Relaxed structures: Se2S

One point defect at a time was put into Se2S: S vacancy; S-on-Se antisite (site 1 of 2); Se vacancy (site 2 of 2). The perfect cell has 48 atoms. Its lattice was held, and the atoms relaxed.

Se2S (P21), relaxed in r2SCAN+D3(BJ):
{"group": "P2_1", "cell": {"a": 4.116, "b": 8.276, "c": 4.76, "beta": 90.6}, "sites": [["S", "2a", 0.0323, 0.3131, 0.1096], ["Se", "2a", 0.0142, 0.5088, 0.4281], ["Se", "2a", 0.3684, 0.4048, 0.782]]}

Se2S (P21), relaxed in rVV10:
{"group": "P2_1", "cell": {"a": 4.022, "b": 8.271, "c": 4.859, "beta": 90.29}, "sites": [["S", "2a", 0.0094, 0.1889, 0.8817], ["Se", "2a", 0.0012, 0.4875, 0.4353], ["Se", "2a", 0.3716, 0.0969, 0.2136]]}

A neutral S vacancy in Se2S (P21), 48-atom cell, relaxed in r2SCAN+D3(BJ):
47
Lattice="-8.231 8.2757 -0.0948 -8.231 -8.2757 -0.0948 8.2207 0 9.6151" pbc="T T T"
S -12.719 -2.556 0.378
S -8.423 5.659 0.419
S -4.104 -2.58 0.509
Se -10.794 0.736 0.932
Se -6.675 0.812 0.936
Se -6.679 -7.562 0.969
Se -2.585 0.803 1.01
Se -8.533 -4.235 1.424
Se -4.006 -4.213 2.009
Se -8.354 4.088 2.005
Se -4.332 4.082 1.978
Se -12.26 -0.079 2.613
Se -8.09 -0.099 2.602
Se 0.082 -0.096 2.738
Se -4.049 -0.038 2.682
Se -9.741 -3.319 3.282
Se -5.626 -3.461 3.574
Se -5.694 4.934 3.718
Se -1.509 -3.309 3.876
S -8.107 1.522 4.119
S -3.925 -6.727 4.213
S -3.949 1.59 4.189
S 0.155 1.57 4.205
S -8.379 -2.545 4.951
S -4.415 -2.56 5.191
S -4.214 5.631 5.247
S -0.147 -2.594 5.511
Se -6.699 0.824 5.696
Se -2.562 -7.515 5.788
Se -2.575 0.824 5.764
Se 1.501 0.816 5.808
Se -0.142 4.123 6.595
Se -4.123 -4.096 6.762
Se -4.263 4.059 6.81
Se -0.153 -4.206 7.099
Se -8.103 -0.139 7.352
Se -4.031 -0.056 7.431
Se 4.184 -0.066 7.536
Se 0.05 -0.039 7.49
Se -5.744 -3.372 8.37
Se -1.55 4.919 8.375
Se 2.631 -3.289 8.622
S 0.162 -6.827 8.999
Se -1.501 -3.537 8.954
S -3.953 1.526 8.98
S 0.141 1.583 8.999
S 4.282 1.569 9.037

A neutral S vacancy in Se2S (P21), 48-atom cell, relaxed in rVV10:
47
Lattice="-8.044 8.271 -0.0305 -8.044 -8.271 -0.0305 7.9573 0 9.7483" pbc="T T T"
S -8.109 5.679 0.537
S -12.242 -2.58 0.553
S -3.921 -2.576 0.599
Se -6.539 -7.524 1.04
Se -10.558 0.742 1.034
Se -6.545 0.758 1.003
Se -2.527 0.824 1.035
Se -8.282 -4.112 1.52
Se -3.903 -4.266 2.119
Se -8.074 4.04 2.121
Se -4.164 4.004 2.117
Se -8.024 -0.153 2.717
Se -12.085 -0.119 2.743
Se -4.026 -0.098 2.738
Se -0.029 -0.09 2.775
Se -9.544 -3.324 3.452
Se -5.547 -3.411 3.717
Se -1.503 -3.333 3.93
Se -5.589 4.934 3.868
S -8.049 1.539 4.23
S -3.998 -6.712 4.298
S -4.02 1.581 4.265
S 0.03 1.611 4.278
S -8.121 -2.508 5.196
S -4.229 -2.555 5.364
S -4.047 5.623 5.438
S -0.092 -2.569 5.592
Se -2.554 -7.485 5.91
Se -6.597 0.837 5.861
Se -2.571 0.846 5.894
Se 1.414 0.812 5.911
Se -0.083 4.111 6.782
Se -4.002 -4.135 6.972
Se -4.148 4.023 7.034
Se -0.114 -4.214 7.209
Se -8.073 -0.134 7.556
Se -4.083 -0.077 7.595
Se -0.105 -0.094 7.615
Se 3.975 -0.11 7.627
Se -5.639 -3.323 8.636
Se -1.557 4.928 8.597
Se 2.496 -3.267 8.804
Se -1.566 -3.454 9.017
S -0.01 -6.765 9.159
S -4.045 1.541 9.174
S -0.038 1.562 9.161
S 3.99 1.565 9.158

A neutral S-on-Se antisite (site 1 of 2) in Se2S (P21), 48-atom cell, relaxed in r2SCAN+D3(BJ):
48
Lattice="-8.231 8.2757 -0.0948 -8.231 -8.2757 -0.0948 8.2207 0 9.6151" pbc="T T T"
S -12.531 -2.592 0.368
S -8.382 5.686 0.413
S -8.371 -2.642 0.502
S -4.236 -2.598 0.467
Se -10.812 0.774 0.921
Se -6.701 -7.476 0.973
Se -6.702 0.788 0.967
Se -2.58 0.806 1.01
S -8.387 -4.12 1.935
Se -8.309 4.074 1.941
Se -4.154 -4.223 1.977
Se -4.229 4.057 1.974
Se -12.275 -0.081 2.588
Se -8.156 -0.066 2.641
Se -4.035 -0.07 2.675
Se 0.068 -0.053 2.734
Se -9.768 -3.365 3.538
Se -5.642 -3.384 3.627
Se -1.532 -3.344 3.714
Se -5.652 4.93 3.661
S -3.972 -6.737 4.198
S -3.97 1.543 4.197
S -8.078 1.557 4.154
S 0.16 1.562 4.254
S -8.399 -2.594 5.132
S -4.304 -2.592 5.207
S -4.239 5.668 5.222
S -0.16 -2.594 5.305
Se -6.705 0.793 5.733
Se -2.584 -7.488 5.772
Se -2.585 0.786 5.77
Se 1.52 0.778 5.828
Se -4.191 -4.2 6.737
Se -4.191 4.054 6.745
Se -0.093 -4.212 6.827
Se -0.086 4.069 6.753
Se -8.164 -0.06 7.403
Se -4.041 -0.078 7.438
Se 0.057 -0.077 7.497
Se 4.196 -0.079 7.535
Se -5.672 -3.354 8.395
Se -1.533 4.923 8.441
Se 2.597 -3.356 8.514
Se -1.541 -3.349 8.506
S 0.147 -6.714 9.012
S -3.968 1.536 8.958
S 0.139 1.548 9.007
S 4.254 1.547 9.045

A neutral S-on-Se antisite (site 1 of 2) in Se2S (P21), 48-atom cell, relaxed in rVV10:
48
Lattice="-8.044 8.271 -0.0305 -8.044 -8.271 -0.0305 7.9573 0 9.7483" pbc="T T T"
S -12.138 -2.578 0.52
S -8.091 5.702 0.533
S -8.098 -2.623 0.623
S -4.045 -2.581 0.558
Se -6.556 -7.455 1.025
Se -10.573 0.79 1.005
Se -6.555 0.798 1.016
Se -2.527 0.818 1.029
Se -4.016 -4.254 2.092
S -8.139 -4.128 2.073
Se -8.057 4.04 2.081
Se -4.071 4.021 2.085
Se -12.092 -0.108 2.705
Se -8.066 -0.097 2.724
Se -4.037 -0.099 2.727
Se -0.03 -0.077 2.754
Se -9.572 -3.35 3.711
Se -5.545 -3.357 3.779
Se -1.525 -3.335 3.821
Se -5.553 4.937 3.803
S -4.017 -6.715 4.276
S -8.032 1.573 4.261
S -4.015 1.561 4.272
S 0.018 1.583 4.3
S -8.148 -2.571 5.355
S -4.141 -2.58 5.394
S -4.078 5.676 5.407
S -0.096 -2.577 5.454
Se -2.569 -7.472 5.891
Se -6.594 0.807 5.881
Se -2.57 0.799 5.89
Se 1.438 0.792 5.911
Se -4.081 -4.237 6.95
Se -0.065 4.04 6.934
Se -0.068 -4.24 7.002
Se -4.082 4.021 6.959
Se -8.108 -0.093 7.583
Se -4.088 -0.104 7.591
Se -0.077 -0.111 7.614
Se 3.968 -0.113 7.621
Se -5.61 -3.338 8.639
Se -1.584 -3.342 8.708
Se 2.464 -3.338 8.695
Se -1.568 4.934 8.655
S -4.055 1.555 9.134
S -0.039 1.561 9.148
S -0.032 -6.695 9.152
S 3.981 1.559 9.153

A neutral Se vacancy (site 2 of 2) in Se2S (P21), 48-atom cell, relaxed in r2SCAN+D3(BJ):
47
Lattice="-8.231 8.2757 -0.0948 -8.231 -8.2757 -0.0948 8.2207 0 9.6151" pbc="T T T"
S -8.019 -6.881 0.018
S -12.561 -2.548 0.371
S -8.442 -2.505 0.404
S -8.429 5.591 0.406
S -4.288 -2.618 0.459
Se -10.779 0.804 0.912
Se -6.691 0.768 0.963
Se -2.717 0.793 1.005
Se -8.327 -4.106 1.934
Se -4.239 -4.231 1.981
Se -8.34 4.003 1.951
Se -4.216 4.103 1.977
Se 0.149 0.114 2.131
Se -12.257 -0.002 2.574
Se -4.175 -0.083 2.679
Se -8.115 -0.013 2.766
Se -9.781 -3.285 3.623
Se -1.558 -3.36 3.7
Se -5.672 -3.349 3.66
Se -5.682 4.932 3.65
S 0.328 1.525 3.869
S -3.794 -6.709 4.218
S -4.102 1.528 4.202
S -7.945 1.549 4.351
S -8.409 -2.554 5.216
S -4.277 -2.604 5.229
S -4.309 5.68 5.236
S -0.182 -2.629 5.284
Se 1.648 0.753 5.546
Se -2.586 0.842 5.692
Se -2.549 -7.544 5.852
Se -6.563 0.781 5.983
Se -4.256 4.047 6.742
Se -4.221 -4.216 6.753
Se -0.171 -4.23 6.822
Se -0.087 4.037 6.754
Se 0.163 -0.071 7.293
Se -3.913 -0.09 7.43
Se 4.077 -0.075 7.507
Se -8.006 -0.011 7.811
Se -5.691 -3.34 8.404
Se -1.567 4.829 8.433
Se 2.532 -3.362 8.508
Se -1.606 -3.317 8.469
S 0.217 1.495 8.881
S -4.008 1.486 8.979
S 4.105 1.534 9.032

A neutral Se vacancy (site 2 of 2) in Se2S (P21), 48-atom cell, relaxed in rVV10:
47
Lattice="-8.044 8.271 -0.0305 -8.044 -8.271 -0.0305 7.9573 0 9.7483" pbc="T T T"
S -12.132 -2.551 0.534
S -8.104 -2.56 0.534
S -8.107 5.71 0.534
S -4.079 -2.573 0.55
Se -10.62 0.812 0.993
Se -6.573 0.799 1.015
Se -2.557 0.8 1.027
Se -8.055 -4.237 2.05
Se -4.029 -4.24 2.09
Se -4.06 4.036 2.087
Se -8.057 4.062 2.087
Se 0.085 0.082 2.328
Se -12.147 -0.067 2.668
Se -4.104 -0.102 2.732
Se -8.076 -0.064 2.769
Se -9.563 -3.363 3.773
Se -5.559 -3.358 3.79
Se -1.514 -3.284 3.831
Se -5.538 4.937 3.814
S 0.018 1.4 4.086
S -3.973 -6.721 4.265
S -7.975 1.586 4.332
S -4.067 1.558 4.275
S -8.146 -2.561 5.387
S -4.133 -2.58 5.413
S -4.073 5.666 5.425
S -0.071 -2.598 5.464
Se 1.53 0.712 5.819
Se -2.57 -7.477 5.92
Se -2.591 0.817 5.865
Se -6.508 0.852 5.954
Se -0.114 -4.277 6.991
Se -4.108 -4.238 6.965
Se -4.082 4.002 6.976
Se -0.044 4.039 6.952
Se -0.027 -0.11 7.532
Se -4.085 -0.093 7.603
Se 3.915 -0.105 7.606
Se -8.076 0.052 7.814
Se -5.617 -3.303 8.659
Se -1.605 -3.337 8.672
Se 2.442 -3.343 8.685
Se -1.569 4.926 8.653
S -0.024 1.546 9.089
S 3.907 1.556 9.144
S -4.18 1.517 9.175
S 0.039 -6.855 9.548
